Relaxed structures: PtPdSi2

Hydrostatic pressure was applied to PtPdSi2. The atoms and the lattice relaxed at each pressure.

PtPdSi2 (Pmn21), relaxed in r2SCAN (VASP):
{"group": "Pmn2_1", "cell": {"a": 3.544, "b": 5.596, "c": 6.03}, "sites": [["Pd", "2a", 0, 0.2501, 0.6931], ["Pt", "2a", 0, 0.7487, 0.8069], ["Si", "2a", 0, 0.4253, 0.0781], ["Si", "2a", 0, 0.9321, 0.4219]]}

PtPdSi2 (Pmn21), at 3 GPa, relaxed in r2SCAN (VASP):
{"group": "Pmn2_1", "cell": {"a": 3.52, "b": 5.568, "c": 6.002}, "sites": [["Pd", "2a", 0, 0.2514, 0.6924], ["Pt", "2a", 0, 0.75, 0.8077], ["Si", "2a", 0, 0.4245, 0.0778], ["Si", "2a", 0, 0.9309, 0.4221]]}

PtPdSi2 (Pmn21), at 3 GPa, relaxed in PBE (VASP):
{"group": "Pmn2_1", "cell": {"a": 3.535, "b": 5.603, "c": 6.037}, "sites": [["Pd", "2a", 0, 0.2527, 0.692], ["Pt", "2a", 0, 0.7511, 0.8081], ["Si", "2a", 0, 0.4252, 0.0783], ["Si", "2a", 0, 0.9313, 0.4215]]}

PtPdSi2 (Pmn21), at 6 GPa, relaxed in r2SCAN (VASP):
{"group": "Pmn2_1", "cell": {"a": 3.499, "b": 5.541, "c": 5.978}, "sites": [["Pd", "2a", 0, 0.2525, 0.6917], ["Pt", "2a", 0, 0.7513, 0.8085], ["Si", "2a", 0, 0.4238, 0.0775], ["Si", "2a", 0, 0.9297, 0.4224]]}

PtPdSi2 (Pmn21), at 6 GPa, relaxed in PBE (VASP):
{"group": "Pmn2_1", "cell": {"a": 3.513, "b": 5.573, "c": 6.009}, "sites": [["Pd", "2a", 0, 0.2538, 0.6914], ["Pt", "2a", 0, 0.7524, 0.8089], ["Si", "2a", 0, 0.4245, 0.078], ["Si", "2a", 0, 0.93, 0.4217]]}

PtPdSi2 (Pmn21), at 12 GPa, relaxed in r2SCAN (VASP):
{"group": "Pmn2_1", "cell": {"a": 3.461, "b": 5.492, "c": 5.934}, "sites": [["Pd", "2a", 0, 0.2544, 0.6906], ["Pt", "2a", 0, 0.7534, 0.8097], ["Si", "2a", 0, 0.4226, 0.0769], ["Si", "2a", 0, 0.9276, 0.4228]]}

PtPdSi2 (Pmn21), at 12 GPa, relaxed in PBE (VASP):
{"group": "Pmn2_1", "cell": {"a": 3.472, "b": 5.52, "c": 5.963}, "sites": [["Pd", "2a", 0, 0.2557, 0.6902], ["Pt", "2a", 0, 0.7545, 0.8102], ["Si", "2a", 0, 0.423, 0.0773], ["Si", "2a", 0, 0.9277, 0.4223]]}
